Tetragonal YCo2SiP from first principles

The starting structure is a calculated one from the Open Quantum Materials Database.

We optimised the atoms and lattice with plane-wave r2SCAN in our DFT code, keeping the symmetry. For comparison we relaxed it with the hybrid HSE06 (our DFT code), PBEsol (our DFT code) and the machine-learned potential SevenNet-l3i5.

Computing times, on virtual CPUs of a shared AMD EPYC server
Method | k-points | One run
r2SCAN (our DFT code) | 11×11×11 | 1.9 min on 1 CPU
r2SCAN (VASP) | 11×11×11 | not given
PBEsol (our DFT code) | 11×11×11 | 76 s on 1 CPU
r2SCAN+SOC (VASP) | 11×11×11 | not given
mBEEF (VASP) | 11×11×11 | not given
r2SCAN+rVV10 (our DFT code) | 11×11×11 | 65 s on 1 CPU
HISS (our DFT code) | 9×9×9 | 55 s on 8 CPUs
HSE06 (our DFT code) | 9×9×9 | 56 s on 8 CPUs
SevenNet-l3i5 | n/a | under 1 s on 1 CPU
PBEsol+DMFT (w2dynamics) | 12×12×12 | not given
One run is the wall time to compute the 5-atom cell from scratch, at fixed geometry with those k-points, plus any analysis of its bands, orbitals and charges, which differs between methods. DMFT's k-points and times are for primitive cells, which can have fewer atoms, and one run covers its bands and all the iterations of its loop.

r2SCAN tends to overstate a metal's moments. The formation energy's elemental references include orthorhombic P. HSE06 tends to make a metal's bands too wide and its moments too large, so a GGA is often nearer to measurement. The density of states is a broadened average over interpolated bands, and can be 20% or more from the value at the Fermi level itself. The spins were started parallel, and another order may lie lower.

Formation energy (eV/atom): r2SCAN gives −0.945, HSE06 gives −0.896, PBEsol gives −1.047, SevenNet-l3i5 gives −0.962
Spin moment per atom (μB): r2SCAN gives 0.26, HSE06 gives 0.32, PBEsol gives 0.10
Volume per atom (Å³): r2SCAN gives 14.12, HSE06 gives 14.10, PBEsol gives 13.70, SevenNet-l3i5 gives 14.31
Bulk modulus (GPa): SevenNet-l3i5 gives 143
Density of states at E_F (states/eV per atom): r2SCAN gives 0.42, HSE06 gives 0.29, PBEsol gives 0.72
Highest phonon at Γ (cm⁻¹): r2SCAN gives 395, PBEsol gives 398, SevenNet-l3i5 gives 360

It has no band gap in r2SCAN. It has none in HISS or HSE06 either. Dynamical mean-field theory (PBEsol+DMFT in w2dynamics; U = 7.3 eV and J = 0.88 eV on Co d; a static U of 2 eV on P p) describes the paramagnet at 600 K. Such results depend on U and J, and some true Mott insulators stay metals. The paramagnet is a Fermi liquid. It has a mass enhancement of 1.5 and no large unscreened d moment.

At 0 K, r2SCAN finds no imaginary vibration at the zone centre.

The crystal is tetragonal (I4mm). Its primitive cell in POSCAR format:
YCo2SiP
1.0
0 -3.8793 0
-3.8793 0 0
1.9397 -1.9397 -4.6922
Si P Co Y
1 1 2 1
Direct
0.369 0.631 0.262
0.6294 0.3706 0.7412
0.7459 0.7541 0.5082
0.2459 0.2541 0.5082
0.0001 0.9999 0.9999